Crystal record: PbGeSbAs (R3m)

This crystal was modelled from PbGePAs (R3m; itself made from GaP by substitution) by replacing P by Sb.

Structure relaxed by rev-vdW-DF2 in the program VASP. Also run on that structure: r2SCAN (VASP).

Computing times, on virtual CPUs of a shared server
Method | k-points | One run
rev-vdW-DF2 (VASP) | 11×11×11 | 3.3 min on 1 CPU
r2SCAN (VASP) | 11×11×11 | 3.5 min on 1 CPU
One run is the wall time to compute the 4-atom cell from scratch, at fixed geometry with those k-points, plus any analysis of its bands, orbitals and charges, which differs between methods.

An atom moved by 1.1 Å as the cell relaxed, so its bonds may not be those that it was built with. A machine-learned potential finds that this structure, once disturbed, distorts and gains at least 46 meV per atom. The density of states is a broadened average over interpolated bands, and can be 20% or more from the value at the Fermi level itself. The Fermi velocity is from interpolated bands, which at times puts it 10 to 20% too low.

The crystal is trigonal (R3m). Its primitive cell in JSON:
{"lattice_angstrom": [[3.6235, 0.0, 0.0], [-1.8118, -3.1381, 0.0], [0.0, 2.092, -9.8831]], "species": ["Sb", "Ge", "As", "Pb"], "fractional": [[0.5943, 0.1885, 0.7828], [0.5022, 0.0044, 0.5066], [0.1269, 0.2538, 0.3808], [0.0266, 0.0532, 0.0798]]}

Property | Method and value
Formation energy (eV/atom) | rev-vdW-DF2 gives 0.108
Volume per atom (Å³) | rev-vdW-DF2 gives 28.09
Density of states at E_F (states/eV per atom) | rev-vdW-DF2 gives 0.35, r2SCAN gives 0.33
Mean Fermi velocity (10⁵ m/s) | rev-vdW-DF2 gives 9.6, r2SCAN gives 10.4

It has no band gap in rev-vdW-DF2, and the states at the Fermi level are mainly Sb p and Pb p.

In rev-vdW-DF2 it is unstable against its elements.